Orthorhombic BaCu2PbSe4 from first principles

This crystal was built from BaCu2SnSe4 (I222) by replacing Sn by Pb.

Method
Structure relaxed by r2SCAN in the program VASP. Also run on that structure: the hybrid HSE06 (VASP). Relaxed separately: PBEsol (Quantum ESPRESSO) and the machine-learned potential PET-OMAD-S.

Computing times, on virtual CPUs of a shared Intel Xeon server
Method | k-points | One run
r2SCAN (VASP) | 5×5×5 | not given
r2SCAN (GPAW) | 5×5×5 | 4.1 min on 6 CPUs
PBEsol (Quantum ESPRESSO) | 5×5×5 | not given
mBJ (VASP) | 5×5×5 | not given
rMS-RPBEl (VASP) | 5×5×5 | not given
HSE06 (VASP) | 3×3×3 | not given
PET-OMAD-S | n/a | under 1 s on 1 CPU
One run is the wall time to compute the 8-atom cell from scratch, at fixed geometry with those k-points, plus any analysis of its bands, orbitals and charges, which differs between methods.

Spin-orbit coupling is left out of the properties listed below, though the crystal holds Pb.

Structure
data_BaCu2PbSe4
_symmetry_space_group_name_H-M 'I222'
_symmetry_Int_Tables_number 23
_cell_length_a 6.789
_cell_length_b 7.846
_cell_length_c 8.441
_cell_angle_alpha 90
_cell_angle_beta 90
_cell_angle_gamma 90
loop_
_atom_site_label
_atom_site_fract_x
_atom_site_fract_y
_atom_site_fract_z
Cu1 0 0.5 0.1585
Se1 0.2401 0.1833 0.3159
Pb1 0 0 0.5
Ba1 0 0 0

Ba has 8 Se at 3.42 to 3.44 Å; Pb has 4 Se at 2.67 Å.

Properties
Property | r2SCAN | HSE06 | PBEsol | PET-OMAD-S
Band gap (eV) | 0.00 | 0.47 | 0.00 | n/a
Formation energy (eV/atom) | −0.750 | n/a | −0.573 | −0.577
Volume per atom (Å³) | 28.10 | n/a | 26.54 | 26.61

It has no band gap in r2SCAN.

Stability
At 0 K, PET-OMAD-S finds it unstable, with imaginary vibration at the zone centre (down to 30i cm⁻¹).